Relaxed structures: Fe6GaSi

In Fe6GaSi, a fraction x of the Si atoms was replaced by Ge. Every composition used one cell of 16 atoms with 2 of these sites, and the atoms and the lattice relaxed.

Fe6GaGe (P4/mmm), spin-polarized, relaxed in PBEsol (VASP):
{"group": "P4/mmm", "cell": {"a": 3.999, "c": 5.643}, "sites": [["Fe", "1a", 0, 0, 0], ["Fe", "1d", 0.5, 0.5, 0.5], ["Fe", "4i", 0, 0.5, 0.2467], ["Ga", "1b", 0, 0, 0.5], ["Ge", "1c", 0.5, 0.5, 0]]}
